Relaxed structures: Sr2CrSbO6

In Sr2CrSbO6, every Sr atom was replaced by Ca, Ba or Pb. Each began in the structure of Sr2CrSbO6, and the atoms and the lattice relaxed within its symmetry.

Sr2CrSbO6 (C2/m), spin-polarized, relaxed in PBEsol (our DFT code):
{"group": "C2/m", "cell": {"a": 9.606, "b": 5.539, "c": 5.602, "beta": 125.61}, "sites": [["Cr", "2a", 0, 0, 0], ["O", "4i", 0.2494, 0, 0.3101], ["O", "8j", 0.0327, 0.2492, 0.7828], ["Sb", "2d", 0, 0.5, 0.5], ["Sr", "4i", 0.2493, 0.5, 0.2453]]}

Sr2CrSbO6 (C2/m), spin-polarized, relaxed in optPBE-vdW (VASP):
{"group": "C2/m", "cell": {"a": 9.754, "b": 5.625, "c": 5.688, "beta": 125.61}, "sites": [["Cr", "2a", 0, 0, 0], ["O", "4i", 0.25, 0.5, 0.6894], ["O", "8j", 0.0326, 0.2498, 0.782], ["Sb", "2d", 0, 0.5, 0.5], ["Sr", "4i", 0.2493, 0.5, 0.2456]]}

Sr2CrSbO6 (C2/m), spin-polarized, relaxed in r2SCAN (our DFT code):
{"group": "C2/m", "cell": {"a": 9.642, "b": 5.562, "c": 5.605, "beta": 125.53}, "sites": [["Cr", "2a", 0, 0, 0], ["O", "4i", 0.2488, 0.5, 0.6972], ["O", "8j", 0.0272, 0.2508, 0.7756], ["Sb", "2d", 0, 0.5, 0.5], ["Sr", "4i", 0.2496, 0.5, 0.2472]]}

Sr2CrSbO6 (C2/m), spin-polarized, relaxed in HSE06 (our DFT code):
{"group": "C2/m", "cell": {"a": 9.624, "b": 5.554, "c": 5.589, "beta": 125.5}, "sites": [["Cr", "2a", 0, 0, 0], ["O", "4i", 0.2485, 0.5, 0.6981], ["O", "8j", 0.0265, 0.251, 0.7748], ["Sb", "2d", 0, 0.5, 0.5], ["Sr", "4i", 0.2497, 0.5, 0.2472]]}

Sr2CrSbO6 (C2/m), spin-polarized, relaxed in HISS (our DFT code):
{"group": "C2/m", "cell": {"a": 9.581, "b": 5.529, "c": 5.559, "beta": 125.47}, "sites": [["Cr", "2a", 0, 0, 0], ["O", "4i", 0.248, 0.5, 0.7028], ["O", "8j", 0.0235, 0.2516, 0.7712], ["Sb", "2d", 0, 0.5, 0.5], ["Sr", "4i", 0.2498, 0.5, 0.248]]}

Ca2CrSbO6 (C2/m), spin-polarized, relaxed in r2SCAN (our DFT code):
{"group": "C2/m", "cell": {"a": 9.428, "b": 5.465, "c": 5.486, "beta": 125.4}, "sites": [["Ca", "4i", 0.2494, 0.5, 0.2341], ["Cr", "2a", 0, 0, 0], ["O", "4i", 0.2487, 0.5, 0.6542], ["O", "8j", 0.0526, 0.25, 0.8013], ["Sb", "2d", 0, 0.5, 0.5]]}

Ca2CrSbO6 (C2/m), spin-polarized, relaxed in HSE06 (our DFT code):
{"group": "C2/m", "cell": {"a": 9.418, "b": 5.463, "c": 5.471, "beta": 125.36}, "sites": [["Ca", "4i", 0.2496, 0.5, 0.2342], ["Cr", "2a", 0, 0, 0], ["O", "4i", 0.2482, 0.5, 0.6549], ["O", "8j", 0.0518, 0.2503, 0.8001], ["Sb", "2d", 0, 0.5, 0.5]]}

Ca2CrSbO6 (C2/m), spin-polarized, relaxed in HISS (our DFT code):
{"group": "C2/m", "cell": {"a": 9.382, "b": 5.44, "c": 5.449, "beta": 125.41}, "sites": [["Ca", "4i", 0.2498, 0.5, 0.2352], ["Cr", "2a", 0, 0, 0], ["O", "4i", 0.2476, 0.5, 0.6565], ["O", "8j", 0.0503, 0.2509, 0.7979], ["Sb", "2d", 0, 0.5, 0.5]]}

Ba2CrSbO6 (Fm-3m), spin-polarized, relaxed in r2SCAN (our DFT code):
{"group": "Fm-3m", "cell": {"a": 8.063}, "sites": [["Ba", "8c", 0.25, 0.25, 0.25], ["Cr", "4a", 0, 0, 0], ["O", "24e", 0, 0, 0.2521], ["Sb", "4b", 0, 0, 0.5]]}

Ba2CrSbO6 (Fm-3m), spin-polarized, relaxed in HISS (our DFT code):
{"group": "Fm-3m", "cell": {"a": 8.004}, "sites": [["Ba", "8c", 0.25, 0.25, 0.25], ["Cr", "4a", 0, 0, 0], ["O", "24e", 0, 0, 0.2529], ["Sb", "4b", 0, 0, 0.5]]}

Pb2CrSbO6 (C2/m), spin-polarized, relaxed in optPBE-vdW (VASP):
{"group": "C2/m", "cell": {"a": 9.825, "b": 5.676, "c": 5.735, "beta": 125.65}, "sites": [["Cr", "2a", 0, 0, 0], ["O", "4i", 0.2499, 0.5, 0.6944], ["O", "8j", 0.0321, 0.2499, 0.7815], ["Pb", "4i", 0.2494, 0.5, 0.242], ["Sb", "2d", 0, 0.5, 0.5]]}

Pb2CrSbO6 (C2/m), spin-polarized, relaxed in r2SCAN (our DFT code):
{"group": "C2/m", "cell": {"a": 9.711, "b": 5.609, "c": 5.645, "beta": 125.53}, "sites": [["Cr", "2a", 0, 0, 0], ["O", "4i", 0.2485, 0.5, 0.7019], ["O", "8j", 0.0266, 0.2509, 0.7749], ["Pb", "4i", 0.2499, 0.5, 0.2438], ["Sb", "2d", 0, 0.5, 0.5]]}

Pb2CrSbO6 (C2/m), spin-polarized, relaxed in HSE06 (our DFT code):
{"group": "C2/m", "cell": {"a": 9.693, "b": 5.599, "c": 5.628, "beta": 125.49}, "sites": [["Cr", "2a", 0, 0, 0], ["O", "4i", 0.2483, 0.5, 0.7055], ["O", "8j", 0.0244, 0.2512, 0.7725], ["Pb", "4i", 0.2499, 0.5, 0.2441], ["Sb", "2d", 0, 0.5, 0.5]]}

Pb2CrSbO6 (C2/m), spin-polarized, relaxed in HISS (our DFT code):
{"group": "C2/m", "cell": {"a": 9.648, "b": 5.573, "c": 5.594, "beta": 125.43}, "sites": [["Cr", "2a", 0, 0, 0], ["O", "4i", 0.2478, 0.5, 0.7853], ["O", "8j", 0.0212, 0.2518, 0.2738], ["Pb", "4i", 0.2499, 0, 0.7453], ["Sb", "2d", 0, 0.5, 0.5]]}

Ba2CrSbO6 (C2/m), held on the lattice of Sr2CrSbO6, spin-polarized, relaxed in PBEsol (our DFT code):
{"group": "C2/m", "cell": {"a": 9.606, "b": 5.539, "c": 5.602, "beta": 125.61}, "sites": [["Ba", "4i", 0.2495, 0.5, 0.2495], ["Cr", "2a", 0, 0, 0], ["O", "4i", 0.2493, 0, 0.2493], ["O", "8j", 0, 0.2494, 0.2501], ["Sb", "2d", 0, 0.5, 0.5]]}
